Tetragonal MgHgSnPbP4 from first principles

This crystal was modelled from MgHgSn2P4 (I-4) by replacing 50% of the Sn by Pb in an ordered pattern.

We optimised the atoms and lattice with plane-wave r2SCAN in our DFT code, keeping the symmetry. For comparison we relaxed it with the hybrid HSE06 (our DFT code), PBEsol (our DFT code) and the hybrid HISS+SOC (our DFT code).

Computing times, on virtual CPUs of a shared AMD EPYC server
Method | k-points | One run
r2SCAN (our DFT code) | 6×6×6 | 83 s on 1 CPU
r2SCAN (VASP) | 6×6×6 | not given
PBEsol (our DFT code) | 6×6×6 | 46 s on 1 CPU
MS2 (GPAW) | 6×6×6 | not given
HSE06 (our DFT code) | 3×3×3 | 59 s on 1 CPU
HISS+SOC (our DFT code) | 3×3×3 | 3.7 min on 2 CPUs
One run is the wall time to compute the 8-atom cell from scratch, at fixed geometry with those k-points, plus any analysis of its bands, orbitals and charges, which differs between methods. Semilocal runs correct the energies, forces and stresses of HSE06 (our DFT code) and HISS+SOC (our DFT code) for a coarse k-mesh, and a single run's time leaves them out.

The formation energy's elemental references include orthorhombic P. HISS is a doubly range-separated hybrid on PBE, with exact exchange only at middle range. The HSE06 k-mesh is coarse, which can put its gap about 0.1 eV off.

data_MgHgSnPbP4
_symmetry_space_group_name_H-M 'I-4'
_symmetry_Int_Tables_number 82
_cell_length_a 5.938
_cell_length_b 5.938
_cell_length_c 11.775
_cell_angle_alpha 90
_cell_angle_beta 90
_cell_angle_gamma 90
loop_
_atom_site_label
_atom_site_fract_x
_atom_site_fract_y
_atom_site_fract_z
Mg1 0 0 0
P1 0.2524 0.2598 0.3728
Pb1 0 0 0.5
Sn1 0 0.5 0.25
Hg1 0.5 0 0.25

Mg has 4 P at 2.54 Å; Sn has 4 P at 2.52 Å; Hg has 4 P at 2.58 Å.

At 0 K, r2SCAN finds no imaginary vibration at the zone centre.

Property | r2SCAN | HSE06 | PBEsol | HISS+SOC
Band gap (eV) | 0.38 | 0.76 | 0.05 | 1.20
Formation energy (eV/atom) | −0.122 | −0.106 | −0.040 | n/a
Volume per atom (Å³) | 25.95 | 25.80 | 25.61 | 25.18
Bulk modulus (GPa) | n/a | n/a | 59 | n/a
Harmonic-mean electron mass (m_e) | 0.046 | 0.068 | n/a | 0.096
Harmonic-mean hole mass (m_e) | 0.12 | 0.16 | n/a | 0.20
Shear modulus (GPa) | n/a | n/a | 25 | n/a

In r2SCAN the gap is direct; the valence edge is mainly P p.